Relaxed structures: In5Al3P7As

In In5Al3P7As, one P atom in 28 (site 6 of 7) was replaced by Si, Sn or Sb. All runs used one cell of 64 atoms, in which the atoms and the lattice relaxed.

In5Al3P7As (R3m), relaxed in HSE06:
{"group": "R3m", "cell": {"a": 4.074, "c": 80.09}, "sites": [["Al", "3a", 0, 0, 0.5027], ["Al", "3a", 0, 0, 0.6227], ["Al", "3a", 0, 0, 0.8745], ["As", "3a", 0, 0, 0.7194], ["In", "3a", 0, 0, 0.1286], ["In", "3a", 0, 0, 0.2486], ["In", "3a", 0, 0, 0.3732], ["In", "3a", 0, 0, 0.7522], ["In", "3a", 0, 0, 0.9968], ["P", "3a", 0, 0, 0.0968], ["P", "3a", 0, 0, 0.2166], ["P", "3a", 0, 0, 0.3415], ["P", "3a", 0, 0, 0.4733], ["P", "3a", 0, 0, 0.5933], ["P", "3a", 0, 0, 0.8449], ["P", "3a", 0, 0, 0.9648]]}

Si substituting for P (site 6 of 7) in In5Al3P7As (R3m), 1 in 28, spin-polarized, relaxed in r2SCAN:
{"group": "R3m", "cell": {"a": 8.145, "c": 80.451}, "sites": [["Al", "3a", 0, 0, 0.6252], ["Al", "3a", 0, 0, 0.8775], ["Al", "3a", 0, 0, 0.9972], ["Al", "9b", 0.0002, 0.5001, 0.6254], ["Al", "9b", 0.1667, 0.3335, 0.2107], ["Al", "9b", 0.1673, 0.3345, 0.3303], ["As", "3a", 0, 0, 0.7803], ["As", "9b", 0.0037, 0.5018, 0.7808], ["In", "3a", 0, 0, 0.1279], ["In", "3a", 0, 0, 0.2515], ["In", "3a", 0, 0, 0.3711], ["In", "3a", 0, 0, 0.5034], ["In", "3a", 0, 0, 0.7475], ["In", "9b", 0.0008, 0.5004, 0.3712], ["In", "9b", 0.0016, 0.5008, 0.5036], ["In", "9b", 0.1667, 0.3333, 0.5848], ["In", "9b", 0.1668, 0.3337, 0.4602], ["In", "9b", 0.1673, 0.3345, 0.0815], ["P", "3a", 0, 0, 0.0266], ["P", "3a", 0, 0, 0.1592], ["P", "3a", 0, 0, 0.2833], ["P", "3a", 0, 0, 0.5353], ["P", "3a", 0, 0, 0.6547], ["P", "3a", 0, 0, 0.9067], ["P", "9b", 0.0002, 0.5001, 0.6549], ["P", "9b", 0.0004, 0.5002, 0.5354], ["P", "9b", 0.1667, 0.3334, 0.24], ["P", "9b", 0.1668, 0.3335, 0.6166], ["P", "9b", 0.1668, 0.3336, 0.4919], ["P", "9b", 0.1669, 0.3339, 0.3596], ["P", "9b", 0.1676, 0.3351, 0.7364], ["Si", "3a", 0, 0, 0.4028]]}

Si substituting for P (site 6 of 7) in In5Al3P7As (R3m), 1 in 28, spin-polarized, relaxed in PBEsol:
{"group": "R3m", "cell": {"a": 8.118, "c": 80.1}, "sites": [["Al", "3a", 0, 0, 0.0028], ["Al", "3a", 0, 0, 0.1226], ["Al", "3a", 0, 0, 0.3748], ["Al", "9b", 0.0002, 0.5001, 0.1227], ["Al", "9b", 0.0013, 0.5007, 0.0031], ["Al", "9b", 0.1668, 0.3335, 0.708], ["As", "3a", 0, 0, 0.2197], ["As", "9b", 0.1687, 0.3375, 0.5526], ["In", "3a", 0, 0, 0.2526], ["In", "3a", 0, 0, 0.4966], ["In", "3a", 0, 0, 0.6289], ["In", "3a", 0, 0, 0.7485], ["In", "3a", 0, 0, 0.872], ["In", "9b", 0, 0.5, 0.7485], ["In", "9b", 0.0002, 0.5001, 0.8731], ["In", "9b", 0.0014, 0.5007, 0.2519], ["In", "9b", 0.1671, 0.3342, 0.9621], ["In", "9b", 0.1676, 0.3353, 0.8297], ["P", "3a", 0, 0, 0.0932], ["P", "3a", 0, 0, 0.3453], ["P", "3a", 0, 0, 0.4647], ["P", "3a", 0, 0, 0.7167], ["P", "3a", 0, 0, 0.8407], ["P", "3a", 0, 0, 0.9734], ["P", "9b", 0, 0.5, 0.0933], ["P", "9b", 0.0002, 0.5001, 0.7168], ["P", "9b", 0.0002, 0.5001, 0.8414], ["P", "9b", 0.0006, 0.5003, 0.9737], ["P", "9b", 0.0021, 0.501, 0.5969], ["P", "9b", 0.1668, 0.3335, 0.6783], ["P", "9b", 0.1669, 0.3338, 0.7979], ["Si", "3a", 0, 0, 0.5973]]}

Sn substituting for P (site 6 of 7) in In5Al3P7As (R3m), 1 in 28, spin-polarized, relaxed in r2SCAN:
{"group": "R3m", "cell": {"a": 8.163, "c": 80.726}, "sites": [["Al", "3a", 0, 0, 0.6247], ["Al", "3a", 0, 0, 0.8776], ["Al", "3a", 0, 0, 0.9969], ["Al", "9b", 0.0004, 0.5002, 0.6252], ["Al", "9b", 0.1668, 0.3336, 0.2107], ["Al", "9b", 0.1684, 0.3368, 0.3298], ["As", "3a", 0, 0, 0.7805], ["As", "9b", 0.0065, 0.5033, 0.7818], ["In", "3a", 0, 0, 0.1291], ["In", "3a", 0, 0, 0.2514], ["In", "3a", 0, 0, 0.3684], ["In", "3a", 0, 0, 0.5034], ["In", "3a", 0, 0, 0.7478], ["In", "9b", 0.0031, 0.5016, 0.5039], ["In", "9b", 0.0145, 0.5073, 0.7494], ["In", "9b", 0.1667, 0.3335, 0.5846], ["In", "9b", 0.167, 0.3339, 0.7044], ["In", "9b", 0.1676, 0.3352, 0.4605], ["P", "3a", 0, 0, 0.0263], ["P", "3a", 0, 0, 0.1602], ["P", "3a", 0, 0, 0.2832], ["P", "3a", 0, 0, 0.5353], ["P", "3a", 0, 0, 0.6539], ["P", "3a", 0, 0, 0.9067], ["P", "9b", 0.0003, 0.5002, 0.6547], ["P", "9b", 0.0009, 0.5005, 0.5356], ["P", "9b", 0.1667, 0.3334, 0.24], ["P", "9b", 0.1669, 0.3339, 0.6163], ["P", "9b", 0.167, 0.334, 0.4921], ["P", "9b", 0.1671, 0.3342, 0.7364], ["P", "9b", 0.1697, 0.3395, 0.3589], ["Sn", "3a", 0, 0, 0.402]]}

Sn substituting for P (site 6 of 7) in In5Al3P7As (R3m), 1 in 28, spin-polarized, relaxed in PBEsol:
{"group": "R3m", "cell": {"a": 8.136, "c": 80.368}, "sites": [["Al", "3a", 0, 0, 0.0031], ["Al", "3a", 0, 0, 0.1224], ["Al", "3a", 0, 0, 0.3754], ["Al", "9b", 0.0003, 0.5002, 0.1227], ["Al", "9b", 0.0037, 0.5018, 0.0036], ["Al", "9b", 0.1668, 0.3337, 0.7082], ["As", "3a", 0, 0, 0.2196], ["As", "9b", 0.1702, 0.3404, 0.5516], ["In", "3a", 0, 0, 0.2523], ["In", "3a", 0, 0, 0.4966], ["In", "3a", 0, 0, 0.6317], ["In", "3a", 0, 0, 0.7486], ["In", "3a", 0, 0, 0.8708], ["In", "9b", 0.0002, 0.5001, 0.7487], ["In", "9b", 0.0008, 0.5004, 0.6288], ["In", "9b", 0.0018, 0.5009, 0.8729], ["In", "9b", 0.1684, 0.3368, 0.8294], ["In", "9b", 0.1738, 0.3475, 0.5839], ["P", "3a", 0, 0, 0.0932], ["P", "3a", 0, 0, 0.3461], ["P", "3a", 0, 0, 0.4647], ["P", "3a", 0, 0, 0.7168], ["P", "3a", 0, 0, 0.8397], ["P", "3a", 0, 0, 0.9736], ["P", "9b", 0.0001, 0.5, 0.0933], ["P", "9b", 0.0006, 0.5003, 0.8413], ["P", "9b", 0.0007, 0.5003, 0.717], ["P", "9b", 0.001, 0.5005, 0.5969], ["P", "9b", 0.0067, 0.5033, 0.9744], ["P", "9b", 0.1668, 0.3336, 0.6786], ["P", "9b", 0.1671, 0.3343, 0.7977], ["Sn", "3a", 0, 0, 0.5981]]}

Sb substituting for P (site 6 of 7) in In5Al3P7As (R3m), 1 in 28, relaxed in r2SCAN:
{"group": "R3m", "cell": {"a": 8.18, "c": 80.437}, "sites": [["Al", "3a", 0, 0, 0.6249], ["Al", "3a", 0, 0, 0.8774], ["Al", "3a", 0, 0, 0.997], ["Al", "9b", 0.0002, 0.5001, 0.6252], ["Al", "9b", 0.1668, 0.3335, 0.2107], ["Al", "9b", 0.1681, 0.3362, 0.33], ["As", "3a", 0, 0, 0.7806], ["As", "9b", 0.0044, 0.5022, 0.7815], ["In", "3a", 0, 0, 0.1283], ["In", "3a", 0, 0, 0.2513], ["In", "3a", 0, 0, 0.3684], ["In", "3a", 0, 0, 0.5033], ["In", "3a", 0, 0, 0.7479], ["In", "9b", 0.0021, 0.501, 0.5036], ["In", "9b", 0.0175, 0.5088, 0.749], ["In", "9b", 0.1667, 0.3335, 0.5846], ["In", "9b", 0.1673, 0.3345, 0.4603], ["In", "9b", 0.1674, 0.3348, 0.7047], ["P", "3a", 0, 0, 0.0265], ["P", "3a", 0, 0, 0.1597], ["P", "3a", 0, 0, 0.2832], ["P", "3a", 0, 0, 0.5353], ["P", "3a", 0, 0, 0.6543], ["P", "3a", 0, 0, 0.9067], ["P", "9b", 0.0002, 0.5001, 0.6548], ["P", "9b", 0.0004, 0.5002, 0.4032], ["P", "9b", 0.0006, 0.5003, 0.5355], ["P", "9b", 0.1667, 0.3334, 0.24], ["P", "9b", 0.1669, 0.3337, 0.492], ["P", "9b", 0.1669, 0.3338, 0.6165], ["P", "9b", 0.1698, 0.3395, 0.3593], ["Sb", "3a", 0, 0, 0.4026]]}

Sb substituting for P (site 6 of 7) in In5Al3P7As (R3m), 1 in 28, relaxed in PBEsol:
{"group": "R3m", "cell": {"a": 8.154, "c": 80.066}, "sites": [["Al", "3a", 0, 0, 0.6248], ["Al", "3a", 0, 0, 0.8774], ["Al", "3a", 0, 0, 0.997], ["Al", "9b", 0.0002, 0.5001, 0.6252], ["Al", "9b", 0.1668, 0.3335, 0.2106], ["Al", "9b", 0.1681, 0.3363, 0.3299], ["As", "3a", 0, 0, 0.7806], ["As", "9b", 0.0046, 0.5023, 0.7815], ["In", "3a", 0, 0, 0.1284], ["In", "3a", 0, 0, 0.2513], ["In", "3a", 0, 0, 0.3683], ["In", "3a", 0, 0, 0.5033], ["In", "3a", 0, 0, 0.7479], ["In", "9b", 0.0023, 0.5012, 0.5036], ["In", "9b", 0.0176, 0.5088, 0.749], ["In", "9b", 0.1668, 0.3335, 0.5846], ["In", "9b", 0.1672, 0.3344, 0.4603], ["In", "9b", 0.1675, 0.3349, 0.7047], ["P", "3a", 0, 0, 0.0265], ["P", "3a", 0, 0, 0.1598], ["P", "3a", 0, 0, 0.2832], ["P", "3a", 0, 0, 0.5353], ["P", "3a", 0, 0, 0.6542], ["P", "3a", 0, 0, 0.9068], ["P", "9b", 0.0001, 0.5001, 0.6549], ["P", "9b", 0.0005, 0.5003, 0.4032], ["P", "9b", 0.0007, 0.5003, 0.5355], ["P", "9b", 0.1667, 0.3334, 0.24], ["P", "9b", 0.1668, 0.3337, 0.492], ["P", "9b", 0.1669, 0.3338, 0.6165], ["P", "9b", 0.17, 0.34, 0.3593], ["Sb", "3a", 0, 0, 0.4025]]}

Sb substituting for P (site 6 of 7) in In5Al3P7As (R3m), 1 in 28, relaxed in HSE06:
{"group": "R3m", "cell": {"a": 8.175, "c": 80.381}, "sites": [["Al", "3a", 0, 0, 0.6249], ["Al", "3a", 0, 0, 0.8774], ["Al", "3a", 0, 0, 0.997], ["Al", "9b", 0.0002, 0.5001, 0.6252], ["Al", "9b", 0.1668, 0.3335, 0.2107], ["Al", "9b", 0.1681, 0.3362, 0.33], ["As", "3a", 0, 0, 0.7807], ["As", "9b", 0.0043, 0.5022, 0.7815], ["In", "3a", 0, 0, 0.1283], ["In", "3a", 0, 0, 0.2513], ["In", "3a", 0, 0, 0.3684], ["In", "3a", 0, 0, 0.5033], ["In", "3a", 0, 0, 0.7479], ["In", "9b", 0.002, 0.501, 0.5036], ["In", "9b", 0.0174, 0.5087, 0.7489], ["In", "9b", 0.1667, 0.3335, 0.5846], ["In", "9b", 0.1672, 0.3344, 0.4603], ["In", "9b", 0.1674, 0.3348, 0.7047], ["P", "3a", 0, 0, 0.0265], ["P", "3a", 0, 0, 0.1596], ["P", "3a", 0, 0, 0.2832], ["P", "3a", 0, 0, 0.5353], ["P", "3a", 0, 0, 0.6543], ["P", "3a", 0, 0, 0.9067], ["P", "9b", 0.0002, 0.5001, 0.6548], ["P", "9b", 0.0005, 0.5002, 0.4032], ["P", "9b", 0.0006, 0.5003, 0.5355], ["P", "9b", 0.1667, 0.3333, 0.24], ["P", "9b", 0.1668, 0.3337, 0.492], ["P", "9b", 0.1669, 0.3338, 0.6164], ["P", "9b", 0.1697, 0.3395, 0.3593], ["Sb", "3a", 0, 0, 0.4026]]}
